Orthorhombic Cr2Sb2Al2O9 from first principles

The starting structure is that of Bi2Fe2Ga2O9 (Pbam), with Fe replaced by Cr, Bi replaced by Sb, and Ga replaced by Al.

VASP relaxed the atoms and the lattice in PBE+U, with PBE PAW potentials (O, Al, Cr_pv, Sb), a 520 eV cutoff, Gaussian smearing of 0.05 eV, U = 3.7 eV on Cr d and 3×3×4 k-points along the computed cell's own vectors. r2SCAN was run once at that geometry, with no U, from the same starting spins. Its potential for Cr has the 3p shell in the core. The spins are collinear and spin–orbit coupling is left out, so no moment has an orbital part. An atom's moment is the part within a sphere round it, so the atoms' moments needn't add up to the cell's. In a test, such moments on V to Ni lay typically 0.2 to 0.4 μB from measured ordered moments. In a test, a search of spin orders like the one below ended with antiparallel spins for three in four known antiferromagnets, and with parallel ones for seven in eight ferromagnets.

Computing times, on virtual CPUs of a shared server
Method | k-points | Work | Runs | Total CPU time
PBE+U (VASP) | 3×3×4 | 1 cell of 30 atoms, relaxed | 6 | 2.8 h
r2SCAN (VASP) | 3×3×4 | 1 cell of 30 atoms, fixed geometry | 1 | 53 min
A total includes any relaxation, mostly from another method's geometry, and further runs for band edges, spin states, other properties or references, whose cells and meshes can differ.

The PBE+U formation energy is against the pure elements, each relaxed by the same method but with no U on Cr. It includes the fitted corrections of Wang et al. (2021) that the Materials Project uses: −0.687 eV for each O and −1.999 eV for each Cr. In a test on known compounds, such values lay typically 0.05 eV per atom from measured enthalpies, and over 0.18 in one case of ten. It doesn't show whether the crystal is stable against other compounds.

Net spin moment of the 30-atom cell: PBE+U gives 0.00 μB, r2SCAN gives 0.00 μB
Formation energy: PBE+U gives −2.527 eV/atom
Volume: PBE+U gives 12.92 Å³ per atom

In PBE+U the state given has antiparallel spins that cancel, and a gap at the computed k-points. Its spins started with sizes of 4 μB on Cr. The crystal was first relaxed from a start with parallel spins, and two other patterns of signs were then tried at that geometry. The lower lay 15 meV per atom of Cr below the first state, so it was relaxed in its turn and is the one given. The first had parallel spins, with a net moment of 12.00 μB for this cell. An order that wasn't tried may lie lower. The relaxation kept the symmetry of the atoms and their starting spins. Any distortions of under 0.02 Å were then averaged out.

The crystal is orthorhombic (Pbam). Its 30-atom cell in JSON:
{"lattice_angstrom": [[8.046, 0.0, 0.0], [0.0, 8.1754, 0.0], [0.0, 0.0, 5.8933]], "species": ["O", "O", "O", "O", "O", "O", "O", "O", "O", "O", "O", "O", "O", "O", "O", "O", "O", "O", "Al", "Al", "Al", "Al", "Cr", "Cr", "Cr", "Cr", "Sb", "Sb", "Sb", "Sb"], "fractional": [[0.6329, 0.7129, 0.2487], [0.3671, 0.2871, 0.7513], [0.1329, 0.7871, 0.2487], [0.3501, 0.5703, 0.0], [0.6499, 0.4297, 0.0], [0.1329, 0.7871, 0.7513], [0.3671, 0.2871, 0.2487], [0.0, 0.5, 0.5], [0.8671, 0.2129, 0.7513], [0.8501, 0.9297, 0.0], [0.3579, 0.5925, 0.5], [0.8579, 0.9075, 0.5], [0.1499, 0.0703, 0.0], [0.1421, 0.0925, 0.5], [0.5, 0.0, 0.5], [0.6421, 0.4075, 0.5], [0.6329, 0.7129, 0.7513], [0.8671, 0.2129, 0.2487], [0.6464, 0.8434, 0.5], [0.8536, 0.3434, 0.5], [0.1464, 0.6566, 0.5], [0.3536, 0.1566, 0.5], [0.5, 0.5, 0.7404], [0.0, 0.0, 0.2596], [0.0, 0.0, 0.7404], [0.5, 0.5, 0.2596], [0.6931, 0.1781, 0.0], [0.3069, 0.8219, 0.0], [0.1931, 0.3219, 0.0], [0.8069, 0.6781, 0.0]]}

Spin moments in μB, in the same order of atoms:
PBE+U: 0.01 −0.01 −0.01 0.00 0.00 0.01 0.01 0.00 0.01 0.00 0.00 0.00 0.00 0.00 0.00 0.00 −0.01 −0.01 0.00 0.00 0.00 0.00 2.90 2.90 −2.90 −2.90 0.00 0.00 0.00 0.00
r2SCAN: 0.00 0.00 0.00 0.00 0.00 0.00 0.00 0.00 0.00 0.00 0.00 0.00 0.00 0.00 0.00 0.00 0.00 0.00 0.00 0.00 0.00 0.00 2.82 2.82 −2.82 −2.82 0.00 0.00 0.00 0.00